Computed properties of Ba3CdO4 (Pm-3m)

Ba3CdO4 was modelled from BaO (Fm-3m) by replacing 25% of the Ba by Cd in an ordered pattern.

We optimised the atoms and lattice with plane-wave PBE in VASP, keeping the symmetry. For comparison we relaxed it with the machine-learned potential MACE-MPA-0.

Computing times, on virtual CPUs of a shared server
Method | k-points | One run
PBE (VASP) | 7×7×7 | 94 s on 1 CPU
MACE-MPA-0 | n/a | under 1 s on 1 CPU
One run is the wall time to compute the 8-atom cell from scratch, at fixed geometry with those k-points, plus any analysis of its bands, orbitals and charges, which differs between methods.

A machine-learned potential finds that this structure, once disturbed, distorts and gains at least 94 meV per atom.

{"space_group": "Pm-3m (No. 221)", "abc_angstrom": [5.464, 5.464, 5.464], "angles": [90, 90, 90], "sites": [["O", "1b", 0.5, 0.5, 0.5], ["O", "3d", 0, 0, 0.5], ["Cd", "1a", 0, 0, 0], ["Ba", "3c", 0, 0.5, 0.5]]}

Ba has 6 O at 2.73 Å; Cd has 6 O at 2.73 Å.

Property | Method and value
Formation energy (eV/atom) | PBE gives −2.005, MACE-MPA-0 gives −2.139
Volume per atom (Å³) | PBE gives 20.39, MACE-MPA-0 gives 20.06
Bulk modulus (GPa) | PBE gives 71, MACE-MPA-0 gives 68
Shear modulus (GPa) | PBE gives 36, MACE-MPA-0 gives 35
Debye temperature from elasticity (K) | PBE gives 296, MACE-MPA-0 gives 294

It has no band gap in PBE.

At 0 K, MACE-MPA-0 finds it unstable, with imaginary vibration at the zone centre (down to 175i cm⁻¹).